Relaxed structures: BaCdSe2

In BaCdSe2 at 6 GPa, every Se atom was replaced by S or Te. Each began in the structure of BaCdSe2, and the atoms and the lattice relaxed at 6 GPa within its symmetry.

BaCdSe2 (R-3m), at 6 GPa, relaxed in PBE (Quantum ESPRESSO):
{"group": "R-3m", "cell": {"a": 4.303, "c": 20.015}, "sites": [["Ba", "3a", 0, 0, 0], ["Cd", "3b", 0, 0, 0.5], ["Se", "6c", 0, 0, 0.237]]}

BaCdS2 (R-3m), at 6 GPa, relaxed in PBE (Quantum ESPRESSO):
{"group": "R-3m", "cell": {"a": 4.151, "c": 19.356}, "sites": [["Ba", "3a", 0, 0, 0], ["Cd", "3b", 0, 0, 0.5], ["S", "6c", 0, 0, 0.237]]}

BaCdTe2 (R-3m), at 6 GPa, relaxed in PBE (Quantum ESPRESSO):
{"group": "R-3m", "cell": {"a": 4.515, "c": 21.574}, "sites": [["Ba", "3a", 0, 0, 0], ["Cd", "3b", 0, 0, 0.5], ["Te", "6c", 0, 0, 0.237]]}
